Computed properties of PdAu6In (I4/mmm)

PdAu6In was derived from PdAu6Ga (I4/mmm) by replacing Ga by In.

How was it computed?
Structure relaxed by r2SCAN in a DFT program. Relaxed separately: PBEsol and the machine-learned potential PET-OMat-S.

Computing times, on virtual CPUs of a shared AMD EPYC server
Method | k-points | One run
r2SCAN | 9×9×9 | 96 s on 1 CPU
PBEsol | 9×9×9 | 62 s on 1 CPU
r2SCAN+D3(BJ)-ATM | 9×9×9 | 51 s on 1 CPU
HISS+SOC | 7×7×7 | 3.8 min on 16 CPUs
PET-OMat-S | n/a | under 1 s on 1 CPU
One run is the wall time to compute the 8-atom cell from scratch, at fixed geometry with those k-points, plus any analysis of its bands, orbitals and charges, which differs between methods.

r2SCAN: This metal's shear constants change too much with the k-mesh or smearing to give. The density of states is a broadened average over interpolated bands, and can be 20% or more from the value at the Fermi level itself.

Where are the atoms?
data_PdAu6In
_symmetry_space_group_name_H-M 'I4/mmm'
_symmetry_Int_Tables_number 139
_cell_length_a 4.058
_cell_length_b 4.058
_cell_length_c 17.026
_cell_angle_alpha 90
_cell_angle_beta 90
_cell_angle_gamma 90
loop_
_atom_site_label
_atom_site_fract_x
_atom_site_fract_y
_atom_site_fract_z
In1 0 0 0.5
Pd1 0 0 0
Au1 0 0 0.2462
Au2 0 0.5 0.1237

What does the calculation predict?
Property | r2SCAN | PBEsol | PET-OMat-S
Formation energy (eV/atom) | −0.163 | −0.152 | −0.152
Volume per atom (Å³) | 17.52 | 17.04 | 17.96
Bulk modulus (GPa) | 147 | 164 | 126
Density of states at E_F (states/eV per atom) | 0.28 | 0.31 | n/a
Highest phonon at Γ (cm⁻¹) | n/a | 158 | 141

It has no band gap in r2SCAN. It has none in HISS+SOC either.

What is known of its stability?
At 0 K, PBEsol finds no imaginary vibration at the zone centre.